Orthorhombic Zr2NbRu3Si3 from first principles

This crystal was modelled from Zr2VRu3Si3 (Amm2; itself made from ZrRuSi by substitution) by replacing V by Nb.

Method
We optimised the atoms and lattice with plane-wave PBEsol in GPAW, keeping the symmetry. For comparison we relaxed it with the machine-learned potential PET-OMat-S.

Computing times, on virtual CPUs of a shared server
Method | k-points | One run
PBEsol (GPAW) | 8×5×5 | 1.9 min on 4 CPUs
revTPSS (VASP) | 8×5×5 | not given
PET-OMat-S | n/a | under 1 s on 1 CPU
One run is the wall time to compute the 9-atom cell from scratch, at fixed geometry with those k-points, plus any analysis of its bands, orbitals and charges, which differs between methods.

A machine-learned potential finds that this structure, once disturbed, distorts and gains at least 14 meV per atom. The density of states is a broadened average over interpolated bands, and can be 20% or more from the value at the Fermi level itself.

Structure
data_Zr2NbRu3Si3
_symmetry_space_group_name_H-M 'Amm2'
_symmetry_Int_Tables_number 38
_cell_length_a 3.678
_cell_length_b 11.224
_cell_length_c 6.633
_cell_angle_alpha 90
_cell_angle_beta 90
_cell_angle_gamma 90
loop_
_atom_site_label
_atom_site_fract_x
_atom_site_fract_y
_atom_site_fract_z
Si1 0.5 0 0.9831
Si2 0 0.3371 0.0061
Nb1 0.5 0 0.5807
Zr1 0.5 0.2053 0.2122
Ru1 0 0.3764 0.3785
Ru2 0 0 0.2425

Properties
Method | Formation energy (eV/atom) | Volume per atom (Å³) | Bulk modulus (GPa) | Density of states at E_F (states/eV per atom)
PBEsol | −0.877 | 15.21 | n/a | 0.61
PET-OMat-S | −0.836 | 15.67 | 192 | n/a

It has no band gap in PBEsol, and the states at the Fermi level are mainly Ru d and Nb d.

Stability
At 0 K, PET-OMat-S finds it unstable, with imaginary vibration in a supercell of 72 atoms (down to 98i cm⁻¹).